Relaxed structures: Co2NiCu

Shear strain was applied to Co2NiCu between [100] and [010]. The strain is the decrease of the right angle between them, in hundredths of a radian. Indices refer to the conventional cell of the ordered crystal (Imm2). On the hexagonal axes of the simpler crystal in which Ni and Cu aren't told apart, [010] is of the type <0001> and [100] is of the type <11-20>. Only the atoms relaxed in the strained cells.

Co2NiCu (Imm2), +1.2% shear strain between [100] and [010], spin-polarized, relaxed in PBEsol (VASP):
{"group": "C2", "cell": {"a": 8.467, "b": 4.241, "c": 2.466, "beta": 106.24}, "sites": [["Co", "4c", 0.2474, 0.17, 0.7466], ["Cu", "2b", 0, 0.8297, 0.5], ["Ni", "2a", 0, 0.3304, 0]]}

Co2NiCu (Imm2), +2.4% shear strain between [100] and [010], spin-polarized, relaxed in PBEsol (VASP):
{"group": "C2", "cell": {"a": 8.439, "b": 4.241, "c": 2.466, "beta": 105.61}, "sites": [["Co", "4c", 0.2474, 0.1697, 0.7457], ["Cu", "2b", 0, 0.83, 0.5], ["Ni", "2a", 0, 0.3306, 0]]}

Co2NiCu (Imm2), +3.6% shear strain between [100] and [010], spin-polarized, relaxed in PBEsol (VASP):
{"group": "C2", "cell": {"a": 8.411, "b": 4.241, "c": 2.466, "beta": 104.98}, "sites": [["Co", "4c", 0.2474, 0.1692, 0.7447], ["Cu", "2b", 0, 0.8304, 0.5], ["Ni", "2a", 0, 0.3312, 0]]}
